Ba2GeSe4 (Ama2)

Ba2GeSe4 was modelled from Sr2GeSe4 (Ama2) by replacing Sr by Ba.

r2SCAN: meta-GGA DFT (our DFT code), gave the structure
HSE06: hybrid DFT (VASP), at the r2SCAN geometry
PBEsol: plane-wave DFT (our DFT code), relaxed for itself
SevenNet-0: machine-learned potential, relaxed for itself

Computing times, on virtual CPUs of a shared AMD EPYC server
Method | k-points | One run
r2SCAN (our DFT code) | 3×5×5 | 1.8 min on 2 CPUs
PBEsol (our DFT code) | 3×5×5 | 2.1 min on 1 CPU
r2SCAN+SOC (our DFT code) | 3×5×5 | 4.6 min on 6 CPUs
TASK (GPAW) | 3×5×5 | not given
HSE06 (VASP) | 2×3×3 | not given
DSH (our DFT code) | 2×3×3 | 2.7 min on 2 CPUs
SevenNet-0 | n/a | under 1 s on 1 CPU
One run is the wall time to compute the 14-atom cell from scratch, at fixed geometry with those k-points, plus any analysis of its bands, orbitals and charges, which differs between methods. One run of DSH (our DFT code) leaves out the run for its permittivity.

data_Ba2GeSe4
_symmetry_space_group_name_H-M 'Ama2'
_symmetry_Int_Tables_number 40
_cell_length_a 10.719
_cell_length_b 11.065
_cell_length_c 7.77
_cell_angle_alpha 90
_cell_angle_beta 90
_cell_angle_gamma 90
loop_
_atom_site_label
_atom_site_fract_x
_atom_site_fract_y
_atom_site_fract_z
Ge1 0.75 0.2238 0.4635
Se1 0.25 0.0855 0.8229
Se2 0.75 0.0774 0.2387
Se3 0.0672 0.2866 0.1346
Ba1 0 0 0.0003
Ba2 0.25 0.1855 0.4456

Ge has 4 Se at 2.37 to 2.38 Å.

At 0 K, r2SCAN finds no imaginary vibration at the zone centre.

Property | r2SCAN | HSE06 | PBEsol | SevenNet-0
Band gap (eV) | 2.26 | 2.84 | 1.68 | n/a
Formation energy (eV/atom) | −1.568 | n/a | −1.346 | −1.379
Volume per atom (Å³) | 32.91 | n/a | 31.34 | 33.80
Mean static permittivity | 11.2 | n/a | 12.1 | n/a
Bulk modulus (GPa) | n/a | n/a | 28 | 22
Harmonic-mean electron mass (m_e) | 0.514 | n/a | 0.447 | n/a

In r2SCAN the gap is indirect; the valence edge is mainly Se p; the conduction edge is mainly Se p and Ge s.

A sample of this composition has been made, with a cell that fits P21/m (Assoud et al., 2004).